Relaxed structures: PbO

One point defect at a time was put into PbO: O vacancy; Pb interstitial. The perfect cell has 24 atoms. Its lattice was held, and the atoms relaxed.

PbO (I4/m), relaxed in rev-vdW-DF2 (CP2K):
{"group": "I4/m", "cell": {"a": 10.424, "c": 3.591}, "sites": [["O", "8h", 0.1313, 0.35, 0], ["Pb", "8h", 0.0701, 0.7406, 0]]}

A neutral O vacancy in PbO (I4/m), 24-atom cell, relaxed in r2SCAN+rVV10 (our DFT code):
23
Lattice="-5.0965 -5.0965 5.1813 5.0965 -5.0965 -5.1813 5.0965 5.0965 5.1813" pbc="T T T"
Pb 2.498 -5.791 -1.733
Pb 4.422 -2.455 -1.735
O 1.322 -6.533 0.008
O 3.635 -1.304 -0.006
Pb 7.594 -0.695 0.006
Pb 0.719 -2.764 0.094
O -1.418 -6.362 1.727
Pb 2.337 -5.569 1.727
Pb 4.426 -2.44 1.727
O 6.427 -1.503 1.727
O 3.766 1.423 1.727
O 1.322 -6.533 3.446
O -1.334 -3.635 3.434
Pb 0.719 -2.764 3.36
O 3.635 -1.304 3.461
Pb 2.604 0.672 3.457
O 6.567 1.303 3.455
Pb -2.492 -4.424 5.179
O 1.471 -3.793 5.18
Pb 4.422 -2.455 5.189
O 3.762 1.462 5.202
Pb 0.632 -2.635 6.908
Pb 2.578 0.676 6.908

A neutral O vacancy in PbO (I4/m), 24-atom cell, relaxed in rVV10 (our DFT code):
23
Lattice="-5.1186 -5.1186 5.3114 5.1186 -5.1186 -5.3114 5.1186 5.1186 5.3114" pbc="T T T"
Pb 2.54 -5.857 -1.774
Pb 4.378 -2.509 -1.774
O 1.363 -6.655 0.01
O 3.572 -1.354 0.012
Pb 7.659 -0.739 0.004
Pb 0.778 -2.734 0.109
O -1.525 -6.444 1.77
Pb 2.458 -5.782 1.77
Pb 4.417 -2.499 1.77
O 6.483 -1.563 1.77
O 3.696 1.622 1.77
Pb 0.778 -2.734 3.432
O 1.363 -6.655 3.531
O -1.364 -3.566 3.518
O 3.572 -1.354 3.529
Pb 2.584 0.728 3.547
O 6.686 1.373 3.55
Pb -2.534 -4.39 5.305
O 1.568 -3.745 5.302
Pb 4.378 -2.509 5.315
O 3.755 1.553 5.334
Pb 0.701 -2.589 7.082
Pb 2.566 0.731 7.082

A neutral O vacancy in PbO (I4/m), 24-atom cell, relaxed in rev-vdW-DF2 (CP2K):
23
Lattice="-5.2121 -5.2121 5.386 5.2121 -5.2121 -5.386 5.2121 5.2121 5.386" pbc="T T T"
Pb 2.54 -5.959 -1.796
Pb 4.468 -2.488 -1.804
O 1.379 -6.761 0.015
O 3.647 -1.358 0.008
Pb 7.752 -0.746 0
Pb 0.773 -2.829 0.1
O -1.526 -6.521 1.795
Pb 2.435 -5.842 1.795
Pb 4.502 -2.476 1.795
O 6.609 -1.606 1.795
O 3.81 1.554 1.795
Pb 0.773 -2.829 3.49
O 1.379 -6.761 3.576
O -1.375 -3.641 3.564
O 3.647 -1.358 3.583
Pb 2.681 0.735 3.6
O 6.781 1.364 3.608
Pb -2.531 -4.477 5.377
O 1.569 -3.848 5.369
Pb 4.468 -2.488 5.394
O 3.837 1.571 5.413
Pb 0.695 -2.715 7.181
Pb 2.654 0.751 7.181

A neutral Pb interstitial in PbO (I4/m), 24-atom cell, relaxed in r2SCAN+rVV10 (our DFT code):
25
Lattice="-5.0965 -5.0965 5.1813 5.0965 -5.0965 -5.1813 5.0965 5.0965 5.1813" pbc="T T T"
Pb 2.426 -5.653 -1.659
Pb 4.644 -2.835 -1.572
Pb 0.572 -2.152 -0.167
O 3.739 -1.365 -0.106
Pb 7.52 -0.556 -0.064
O 1.381 -6.594 0.131
O -1.427 -7.074 1.725
Pb 3.106 -6.327 1.732
Pb 0.058 -5.033 1.73
O 1.549 -2.979 1.724
Pb 3.885 -2.662 1.725
O 6.534 -1.639 1.729
O 1.387 -6.601 3.326
O -1.25 -3.499 3.317
Pb 2.795 0.662 3.525
Pb 0.574 -2.15 3.616
O 3.736 -1.366 3.556
O 6.585 1.474 3.555
Pb 4.644 -2.834 5.021
Pb -2.301 -4.434 5.112
O 1.488 -3.623 5.077
O 3.849 1.589 5.323
O -1.315 -3.347 6.908
Pb 1.33 -2.326 6.907
Pb 2.095 1.333 6.911

A neutral Pb interstitial in PbO (I4/m), 24-atom cell, relaxed in rVV10 (our DFT code):
25
Lattice="-5.1186 -5.1186 5.3114 5.1186 -5.1186 -5.3114 5.1186 5.1186 5.3114" pbc="T T T"
Pb 2.434 -5.726 -1.712
Pb 4.606 -2.869 -1.618
Pb 0.64 -2.144 -0.149
O 3.686 -1.386 -0.111
Pb 7.553 -0.607 -0.058
O 1.392 -6.622 0.145
O -1.457 -7.101 1.771
Pb 3.141 -6.282 1.769
Pb 0.062 -5.067 1.773
O 1.583 -3.039 1.771
Pb 3.97 -2.659 1.77
O 6.499 -1.679 1.771
O 1.397 -6.627 3.398
O -1.275 -3.495 3.4
Pb 2.809 0.718 3.597
Pb 0.64 -2.142 3.691
O 3.683 -1.386 3.652
O 6.673 1.494 3.652
O 1.553 -3.624 5.2
Pb 4.605 -2.867 5.16
Pb -2.31 -4.401 5.254
O 3.845 1.619 5.453
O -1.255 -3.329 7.08
Pb 1.275 -2.35 7.082
Pb 2.106 1.275 7.079
